Relaxed structures: Ba3RuN3

Films of Ba3RuN3 with (0001) faces were cut to different thicknesses. Each has the bulk's composition, and bare surfaces. Indices refer to the conventional cell of the ordered crystal (P63/m). The in-plane lattice was held at the bulk's, and all atoms relaxed.

The (0001) surface of Ba3RuN3 (P63/m), 5.5 Å film, relaxed in r2SCAN:
14
Lattice="8.2016 0 0 -4.1008 7.1028 0 0 0 15.734" pbc="T T F"
Ba 2.547 0.563 6.415
Ba 6.441 1.924 6.415
Ba 3.315 4.616 6.415
N 0.805 3.117 6.666
N -1.804 4.847 6.666
N 0.999 6.242 6.666
Ru 0 4.735 6.82
Ru 4.101 2.368 8.913
N 3.102 0.861 9.068
N 5.905 2.256 9.068
N 3.296 3.986 9.068
Ba 0.786 2.487 9.319
Ba -2.34 5.179 9.319
Ba 1.554 6.54 9.319

The (0001) surface of Ba3RuN3 (P63/m), 5.5 Å film, relaxed in PBEsol:
14
Lattice="8.0755 0 0 -4.0378 6.9936 0 0 0 15.734" pbc="T T F"
Ba 2.505 0.577 6.438
Ba 6.323 1.881 6.438
Ba 3.285 4.535 6.438
N 0.807 3.045 6.669
N -1.804 4.772 6.669
N 0.997 6.17 6.669
Ru 0 4.662 6.835
Ru 4.038 2.331 8.899
N 3.041 0.824 9.065
N 5.842 2.222 9.065
N 3.231 3.948 9.065
Ba 0.753 2.458 9.296
Ba -2.285 5.113 9.296
Ba 1.532 6.416 9.296

The (0001) surface of Ba3RuN3 (P63/m), 8.2 Å film, relaxed in r2SCAN:
21
Lattice="8.2016 0 0 -4.1008 7.1028 0 0 0 18.4679" pbc="T T F"
Ba 2.525 0.631 6.516
Ba 6.393 1.871 6.516
N 0.833 3.135 6.531
Ba 3.385 4.6 6.516
N -1.802 4.814 6.531
N 0.969 6.256 6.531
Ru 0 4.735 6.56
N 3.04 0.84 9.234
N 5.954 2.212 9.234
Ru 4.101 2.368 9.234
Ba 0.738 2.574 9.234
N 3.309 4.05 9.234
Ba -2.241 5.176 9.234
Ba 1.502 6.455 9.234
N 0.833 3.135 11.937
Ru 0 4.735 11.908
N -1.802 4.814 11.937
N 0.969 6.256 11.937
Ba 2.525 0.631 11.952
Ba 6.393 1.871 11.952
Ba 3.385 4.6 11.952

The (0001) surface of Ba3RuN3 (P63/m), 8.2 Å film, relaxed in PBEsol:
21
Lattice="8.0755 0 0 -4.0378 6.9936 0 0 0 18.4679" pbc="T T F"
Ba 2.483 0.637 6.563
Ba 6.282 1.832 6.563
N 0.836 3.065 6.551
Ba 3.348 4.525 6.563
N -1.802 4.738 6.551
Ru 0 4.662 6.58
N 0.966 6.185 6.551
N 2.987 0.8 9.234
N 5.889 2.187 9.234
Ru 4.038 2.331 9.234
Ba 0.713 2.547 9.234
N 3.237 4.007 9.234
Ba -2.188 5.102 9.234
Ba 1.475 6.338 9.234
Ba 2.483 0.637 11.905
Ba 6.282 1.832 11.905
N 0.836 3.065 11.917
Ba 3.348 4.525 11.905
N -1.802 4.738 11.917
Ru 0 4.662 11.888
N 0.966 6.185 11.917

The (0001) surface of Ba3RuN3 (P63/m), 10.9 Å film, relaxed in r2SCAN:
28
Lattice="8.2016 0 0 -4.1008 7.1028 0 0 0 21.2019" pbc="T T F"
Ba 2.516 0.622 6.5
Ba 6.405 1.867 6.5
Ba 3.382 4.613 6.5
N 0.81 3.126 6.57
Ru 0 4.735 6.614
N -1.798 4.838 6.57
N 0.988 6.241 6.57
Ru 4.101 2.368 9.095
N 3.044 0.847 9.156
N 5.946 2.213 9.156
N 3.312 4.043 9.156
Ba 0.744 2.583 9.281
Ba -2.236 5.167 9.281
Ba 1.491 6.456 9.281
Ba 2.609 0.647 11.921
Ba 6.336 1.936 11.921
Ba 3.357 4.519 11.921
N 0.789 3.06 12.046
N -1.845 4.89 12.046
N 1.057 6.256 12.046
Ru 0 4.735 12.107
N 3.112 0.862 14.631
N 5.899 2.264 14.631
Ru 4.101 2.368 14.587
N 3.291 3.976 14.631
Ba 0.719 2.49 14.702
Ba -2.304 5.235 14.702
Ba 1.585 6.48 14.702

The (0001) surface of Ba3RuN3 (P63/m), 10.9 Å film, relaxed in PBEsol:
28
Lattice="8.0755 0 0 -4.0378 6.9936 0 0 0 21.2019" pbc="T T F"
Ba 2.475 0.628 6.547
Ba 6.294 1.829 6.547
Ba 3.344 4.536 6.547
N 0.815 3.057 6.598
N -1.798 4.759 6.598
N 0.982 6.171 6.598
Ru 0 4.662 6.652
Ru 4.038 2.331 9.097
N 2.994 0.809 9.167
N 5.878 2.189 9.167
N 3.241 3.996 9.167
Ba 0.715 2.549 9.293
Ba -2.188 5.1 9.293
Ba 1.473 6.338 9.293
Ba 2.565 0.656 11.909
Ba 6.225 1.893 11.909
Ba 3.323 4.445 11.909
N 0.797 2.997 12.035
N -1.84 4.805 12.035
N 1.044 6.185 12.035
Ru 0 4.662 12.105
Ru 4.038 2.331 14.55
N 3.055 0.823 14.603
N 5.835 2.235 14.603
N 3.222 3.936 14.603
Ba 0.693 2.457 14.655
Ba -2.256 5.165 14.655
Ba 1.563 6.365 14.655
